Relaxed structures: InTe

The crystal structure of InTe was changed from I4/mcm to zinc blende, wurtzite or Pm-3m. The composition was held, and the atoms and the lattice relaxed within each structure's symmetry.

InTe (F-43m), unstable to distortion according to a learned potential, relaxed in PBEsol (VASP):
{"group": "F-43m", "cell": {"a": 6.924}, "sites": [["In", "4a", 0, 0, 0], ["Te", "4d", 0.25, 0.25, 0.75]]}

InTe (F-43m), unstable to distortion according to a learned potential, relaxed in LDA (SIESTA):
{"group": "F-43m", "cell": {"a": 6.883}, "sites": [["In", "4a", 0, 0, 0], ["Te", "4d", 0.25, 0.25, 0.75]]}

InTe (P63/mmc), unstable to distortion according to a learned potential, relaxed in PBEsol (VASP):
{"group": "P6_3/mmc", "cell": {"a": 5.251, "c": 6.06}, "sites": [["In", "2d", "1/3", "2/3", 0.75], ["Te", "2c", "1/3", "2/3", 0.25]]}

InTe (P63/mmc), unstable to distortion according to a learned potential, relaxed in LDA (SIESTA):
{"group": "P6_3/mmc", "cell": {"a": 5.209, "c": 6.053}, "sites": [["In", "2d", "1/3", "2/3", 0.75], ["Te", "2c", "1/3", "2/3", 0.25]]}

InTe (Pm-3m), unstable to distortion according to a learned potential, relaxed in PBEsol (VASP):
{"group": "Pm-3m", "cell": {"a": 3.785}, "sites": [["In", "1a", 0, 0, 0], ["Te", "1b", 0.5, 0.5, 0.5]]}

InTe (Pm-3m), unstable to distortion according to a learned potential, relaxed in LDA (SIESTA):
{"group": "Pm-3m", "cell": {"a": 3.787}, "sites": [["In", "1a", 0, 0, 0], ["Te", "1b", 0.5, 0.5, 0.5]]}
